Relaxed structures: MgZrTiO5

Films of MgZrTiO5 were cut with (001) or (100) faces. Each has the bulk's composition, and bare surfaces. Indices refer to the conventional cell of the ordered crystal (C2/m). The in-plane lattice was held at the bulk's, and all atoms relaxed.

MgZrTiO5 (C2/m), relaxed in PBEsol (VASP):
{"group": "C2/m", "cell": {"a": 10.05, "b": 3.858, "c": 10.191, "beta": 92.16}, "sites": [["Mg", "4i", 0.1916, 0, 0.762], ["O", "4i", 0.0391, 0, 0.8882], ["O", "4i", 0.0564, 0, 0.6151], ["O", "4i", 0.1885, 0.5, 0.0567], ["O", "4i", 0.1945, 0.5, 0.4259], ["O", "4i", 0.2239, 0, 0.2364], ["Ti", "4i", 0.1352, 0, 0.0613], ["Zr", "4i", 0.1343, 0, 0.4249]]}

MgZrTiO5 (C2/m), relaxed in rMS-RPBEl (VASP):
{"group": "C2/m", "cell": {"a": 10.143, "b": 3.9, "c": 10.323, "beta": 92.14}, "sites": [["Mg", "4i", 0.191, 0, 0.7615], ["O", "4i", 0.0393, 0, 0.8889], ["O", "4i", 0.0558, 0, 0.6145], ["O", "4i", 0.1892, 0.5, 0.0565], ["O", "4i", 0.1932, 0.5, 0.4264], ["O", "4i", 0.2231, 0, 0.2363], ["Ti", "4i", 0.1357, 0, 0.0607], ["Zr", "4i", 0.1338, 0, 0.4247]]}

The (001) surface of MgZrTiO5 (C2/m), 10.2 Å film, relaxed in r2SCAN (VASP):
16
Lattice="3.8704 0 0 -1.9352 5.0316 0 0 0 21.6748" pbc="T T F"
O 1.935 1.967 6.124
Zr 0 1.524 6.571
O 1.935 4.752 6.941
Mg 1.935 3.455 8.344
O 0 2.528 8.391
O 1.935 4.971 9.715
Ti 0 1.729 10.228
O 1.935 2.279 10.236
O 0 3.524 11.438
Ti 1.935 4.073 11.447
O 0 0.832 11.96
Mg 0 2.347 13.33
O 1.935 3.274 13.284
O 0 1.051 14.734
Zr 1.935 4.279 15.104
O 0 3.836 15.551

The (001) surface of MgZrTiO5 (C2/m), 10.2 Å film, relaxed in PBEsol (VASP):
16
Lattice="3.8583 0 0 -1.9291 5.025 0 0 0 21.6748" pbc="T T F"
O 1.929 1.987 6.136
Zr 0 1.538 6.582
O 1.929 4.76 6.949
Mg 1.929 3.444 8.339
O 0 2.518 8.398
O 1.929 4.968 9.716
Ti 0 1.725 10.24
O 1.929 2.272 10.243
O 0 3.523 11.432
Ti 1.929 4.07 11.435
O 0 0.827 11.959
Mg 0 2.352 13.336
O 1.929 3.277 13.277
O 0 1.035 14.726
Zr 1.929 4.257 15.093
O 0 3.808 15.539

The (001) surface of MgZrTiO5 (C2/m), 10.2 Å film, relaxed in rMS-RPBEl (VASP):
16
Lattice="3.9 0 0 -1.95 5.0716 0 0 0 21.6748" pbc="T T F"
O 1.95 1.956 6.057
Zr 0 1.526 6.523
O 1.95 4.796 6.897
Mg 1.95 3.484 8.313
O 0 2.527 8.358
O 1.95 5.01 9.71
Ti 0 1.745 10.226
O 1.95 2.3 10.238
O 0 3.548 11.437
Ti 1.95 4.104 11.448
O 0 0.838 11.964
O 1.95 3.322 13.317
Mg 0 2.365 13.362
O 0 1.052 14.778
Zr 1.95 4.322 15.152
O 0 3.893 15.618

The (100) surface of MgZrTiO5 (C2/m), 10.0 Å film, relaxed in r2SCAN (VASP):
32
Lattice="3.8704 0 0 0 10.2089 0 0 0 22.2583" pbc="T T F"
O 0 6.092 6.413
O 0 9.415 6.611
Zr 0 4.518 7.404
Mg 0 7.679 7.562
Ti 0 0.397 7.833
O 0 2.367 8.035
O 1.935 4.332 8.001
O 1.935 0.501 8.229
O 1.935 7.672 8.751
Mg 1.935 2.397 9.068
O 0 5.695 9.151
O 0 9.455 9.399
Zr 1.935 5.792 9.786
Ti 1.935 9.352 9.811
O 1.935 3.774 10.534
O 1.935 1.011 10.736
O 1.935 8.817 11.522
O 1.935 6.055 11.724
Ti 1.935 0.477 12.448
Zr 1.935 4.036 12.472
O 0 0.373 12.859
O 0 4.133 13.107
Mg 1.935 7.431 13.19
O 1.935 2.157 13.507
O 1.935 9.327 14.029
O 0 7.461 14.223
O 1.935 5.497 14.257
Ti 0 9.432 14.425
Mg 0 2.15 14.697
Zr 0 5.311 14.854
O 0 0.413 15.648
O 0 3.737 15.845

The (100) surface of MgZrTiO5 (C2/m), 10.0 Å film, relaxed in PBEsol (VASP):
32
Lattice="3.8583 0 0 0 10.1914 0 0 0 22.2583" pbc="T T F"
O 0 6.068 6.41
O 0 9.398 6.617
Zr 0 4.509 7.422
Mg 0 7.656 7.573
Ti 0 0.389 7.842
O 0 2.363 8.012
O 1.929 4.331 8.023
O 1.929 0.494 8.232
O 1.929 7.655 8.762
Mg 1.929 2.392 9.064
O 0 5.693 9.151
O 0 9.436 9.406
Zr 1.929 5.779 9.787
Ti 1.929 9.335 9.815
O 1.929 3.769 10.537
O 1.929 1.007 10.735
O 1.929 8.805 11.523
O 1.929 6.043 11.722
Ti 1.929 0.477 12.444
Zr 1.929 4.032 12.471
O 0 0.375 12.853
O 0 4.118 13.108
Mg 1.929 7.42 13.195
O 1.929 2.157 13.496
O 1.929 9.318 14.027
O 1.929 5.481 14.236
O 0 7.449 14.246
Ti 0 9.422 14.416
Mg 0 2.155 14.686
Zr 0 5.303 14.837
O 0 0.414 15.641
O 0 3.743 15.849

The (100) surface of MgZrTiO5 (C2/m), 10.0 Å film, relaxed in rMS-RPBEl (VASP):
32
Lattice="3.9 0 0 0 10.3232 0 0 0 22.2583" pbc="T T F"
O 0 6.147 6.384
O 0 9.542 6.562
Zr 0 4.583 7.396
Mg 0 7.778 7.515
Ti 0 0.406 7.802
O 0 2.388 7.984
O 1.95 4.382 7.975
O 1.95 0.503 8.203
O 1.95 7.751 8.751
Mg 1.95 2.428 9.04
O 0 5.736 9.159
O 0 9.571 9.378
Zr 1.95 5.863 9.785
Ti 1.95 9.47 9.798
O 1.95 3.818 10.539
O 1.95 1.013 10.738
O 1.95 8.926 11.52
O 1.95 6.121 11.72
Ti 1.95 0.468 12.46
Zr 1.95 4.076 12.473
O 0 0.368 12.881
O 0 4.203 13.099
Mg 1.95 7.511 13.218
O 1.95 2.188 13.508
O 1.95 9.436 14.055
O 1.95 5.556 14.284
O 0 7.551 14.275
Ti 0 9.532 14.456
Mg 0 2.161 14.744
Zr 0 5.356 14.862
O 0 0.397 15.696
O 0 3.792 15.875
